Relaxed structures: GaBN2

In GaBN2, every N atom was replaced by P, As or Sb. Each began in the structure of GaBN2, and the atoms and the lattice relaxed within its symmetry.

GaBP2 (Aem2), unstable to distortion according to a learned potential, relaxed in rev-vdW-DF2 (VASP):
{"group": "Aem2", "cell": {"a": 7.196, "b": 7.141, "c": 6.072}, "sites": [["B", "4c", 0.1063, 0.25, 0.7476], ["Ga", "4c", 0.3656, 0.25, 0.2478], ["P", "4c", 0.0982, 0.25, 0.0564], ["P", "4c", 0.3411, 0.25, 0.6148]]}

GaBAs2 (Aem2), unstable to distortion according to a learned potential, relaxed in r2SCAN+rVV10 (VASP):
{"group": "Aem2", "cell": {"a": 7.472, "b": 7.511, "c": 6.322}, "sites": [["As", "4c", 0.1001, 0.25, 0.0582], ["As", "4c", 0.3445, 0.25, 0.6124], ["B", "4c", 0.1082, 0.25, 0.7475], ["Ga", "4c", 0.3658, 0.25, 0.2484]]}

GaBAs2 (Aem2), unstable to distortion according to a learned potential, relaxed in rev-vdW-DF2 (VASP):
{"group": "Aem2", "cell": {"a": 7.566, "b": 7.268, "c": 6.364}, "sites": [["As", "4c", 0.0986, 0.25, 0.0574], ["As", "4c", 0.3437, 0.25, 0.6137], ["B", "4c", 0.1079, 0.25, 0.7479], ["Ga", "4c", 0.3649, 0.25, 0.2475]]}

GaBSb2 (Aem2), unstable to distortion according to a learned potential, relaxed in r2SCAN+rVV10 (VASP):
{"group": "Aem2", "cell": {"a": 9.843, "b": 5.384, "c": 6.447}, "sites": [["B", "4c", 0.117, 0.25, 0.7259], ["Ga", "4c", 0.3695, 0.25, 0.225], ["Sb", "4c", 0.094, 0.25, 0.0831], ["Sb", "4c", 0.3412, 0.25, 0.6326]]}

GaBSb2 (Aem2), unstable to distortion according to a learned potential, relaxed in rev-vdW-DF2 (VASP):
{"group": "Aem2", "cell": {"a": 9.957, "b": 5.43, "c": 6.442}, "sites": [["B", "4c", 0.1161, 0.25, 0.7267], ["Ga", "4c", 0.3717, 0.25, 0.2208], ["Sb", "4c", 0.0939, 0.25, 0.0852], ["Sb", "4c", 0.3384, 0.25, 0.6339]]}
